Crystal record: KSb2 (Fd-3m)

KSb2 was derived from KBi2 (Fd-3m) by replacing Bi by Sb.

VASP relaxed the cell in r2SCAN, with PBE PAW potentials (K_sv, Sb), a 450 eV cutoff, Gaussian smearing of 0.1 eV. That geometry also served for all-electron LDA+SOC (Elk). A copy was also relaxed with PBEsol (VASP) and the machine-learned potential MACE-MPA-0.

Computing times, on virtual CPUs of a shared Intel Xeon server
Method | k-points | One run
r2SCAN (VASP) | 7×7×7 | not given
r2SCAN (GPAW) | 7×7×7 | 8.5 min on 8 CPUs
PBEsol (VASP) | 7×7×7 | not given
LDA+SOC (Elk) | 7×7×7 | not given
LAK (VASP) | 7×7×7 | not given
MACE-MPA-0 | n/a | under 1 s on 1 CPU
One run is the wall time to compute the 6-atom cell from scratch, at fixed geometry with those k-points, plus any analysis of its bands, orbitals and charges, which differs between methods.

r2SCAN: This metal's shear constants change too much with the k-mesh or smearing to give. The density of states is a broadened average over interpolated bands, and can be 20% or more from the value at the Fermi level itself.

{"space_group": "Fd-3m (No. 227, origin choice 1)", "abc_angstrom": [9.188, 9.188, 9.188], "angles": [90, 90, 90], "sites": [["K", "8b", 0, 0, 0.5], ["Sb", "16c", 0.125, 0.125, 0.125]]}

At 0 K, MACE-MPA-0 finds it unstable, with imaginary vibration at the zone centre (down to 55i cm⁻¹).

Property | r2SCAN | PBEsol | LDA+SOC | MACE-MPA-0
Formation energy (eV/atom) | −0.290 | −0.254 | n/a | −0.236
Volume per atom (Å³) | 32.32 | 31.44 | n/a | 32.31
Bulk modulus (GPa) | 36 | 37 | n/a | 35
Density of states at E_F (states/eV per atom) | 0.83 | 0.84 | 0.73 | n/a

It has no band gap in r2SCAN, and the states at the Fermi level are mainly Sb p. With 9×9×9 k-points in place of 7×7×7, r2SCAN gives a formation energy of −0.317 eV/atom and a density of states at E_F of 0.49 states/eV per atom.

A sample of this composition has been made, with a cell that fits C2/m (Rehr et al., 1995).